Crystal record: Ba2BiVO6 (Pm)

Ba2BiVO6 was built from Ba2SbVO6 (Pm; itself made from BaSeO3 by substitution) by replacing Sb by Bi.

Structure relaxed by PBEsol in a DFT program. Relaxed separately: the machine-learned potential MACE-MPA-0.

Computing times, on virtual CPUs of a shared Intel Xeon (Granite Rapids) server
Method | k-points | One run
PBEsol | 8×5×5 | 1.8 min on 4 CPUs
r2SCAN | 8×5×5 | 4.1 min on 4 CPUs
HSE06 | 5×3×3 | 14 min on 2 CPUs
MACE-MPA-0 | n/a | under 1 s on 1 CPU
One run is the wall time to compute the 10-atom cell from scratch, at fixed geometry with those k-points, plus any analysis of its bands, orbitals and charges, which differs between methods.

A machine-learned potential finds that this structure, once disturbed, distorts and gains at least 75 meV per atom. The density of states is a broadened average over interpolated bands, and can be 20% or more from the value at the Fermi level itself. The spins were started parallel, and another order may lie lower.

Property | PBEsol | MACE-MPA-0
Formation energy (eV/atom) | −2.195 | n/a
Spin moment per atom (μB) | 0.04 | n/a
Volume per atom (Å³) | 18.15 | 19.54
Bulk modulus (GPa) | n/a | 56
Density of states at E_F (states/eV per atom) | 0.23 | n/a

It has no band gap in PBEsol, and the states at the Fermi level are mainly V d and O p.

At 0 K, MACE-MPA-0 finds it unstable, with imaginary vibration in a supercell of 40 atoms (down to 197i cm⁻¹).

Monoclinic, Pm (No. 6), with a = 4.151 Å, b = 6.277 Å, c = 7.265 Å, β = 106.5°
O 2c (0.165, 0.260, 0.337), 2c (0.856, 0.220, 0.700), 1b (0.519, 1/2, 0.045), 1a (0.402, 0, 0.922)
V 1a (0.979, 0, 0.836)
Bi 1b (0.063, 1/2, 0.133)
Ba 1b (0.333, 1/2, 0.655), 1a (0.662, 0, 0.334)